Monoclinic Bi4P4Te3S3 from first principles

Bi4P4Te3S3 was modelled from Bi2P2Se3 (R-3m; itself made from Bi4Te3 by substitution) by replacing Se by Te, then replacing 50% of the Te by S in an ordered pattern.

We optimised the atoms and lattice with plane-wave PBEsol in VASP, keeping the symmetry. For comparison we relaxed it with the machine-learned potential SevenNet-l3i5.

Computing times, on virtual CPUs of a shared server
Method | k-points | One run
PBEsol (VASP) | 8×5×3 | 2.8 min on 6 CPUs
r2SCAN (VASP) | 8×5×3 | 4.2 min on 8 CPUs
SevenNet-l3i5 | n/a | under 1 s on 1 CPU
One run is the wall time to compute the 14-atom cell from scratch, at fixed geometry with those k-points, plus any analysis of its bands, orbitals and charges, which differs between methods.

A machine-learned potential finds that this structure, once disturbed, distorts and gains at least 68 meV per atom. The density of states is a broadened average over interpolated bands, and can be 20% or more from the value at the Fermi level itself. The formation energy's elemental references include orthorhombic P and the S8 molecule. The k-mesh alone changes the proportions of a cell here by 19.7%, so axial ratios and single lattice constants are uncertain by about that much.

Property | PBEsol | SevenNet-l3i5
Formation energy (eV/atom) | 0.082 | 0.101
Volume per atom (Å³) | 24.70 | 28.02
Bulk modulus (GPa) | n/a | 18
Density of states within 0.4 eV of E_F (states/eV per atom) | 0.40 | n/a

It has no band gap in PBEsol.

At 0 K, SevenNet-l3i5 finds it unstable, with imaginary vibration at the zone centre (down to 387i cm⁻¹). In PBEsol it is unstable against its elements.

The crystal is monoclinic (P2/m). Its primitive cell in POSCAR format:
Bi4P4Te3S3
1.0
2.063 3.5732 0
5.5335 -3.1948 -0.2014
2.1603 -1.2472 -13.1963
P Te S Bi
4 3 3 4
Direct
0.5 0.8182 0.1438
0 0.3713 0.0709
0.5 0.1818 0.8562
0 0.6287 0.9291
0 0 0
0 0.5719 0.2562
0 0.4281 0.7438
0.5 0.5 0
0.5 0.0771 0.2134
0.5 0.9229 0.7866
0.5 0.7076 0.5483
0 0.0659 0.6271
0.5 0.2924 0.4517
0 0.9341 0.3729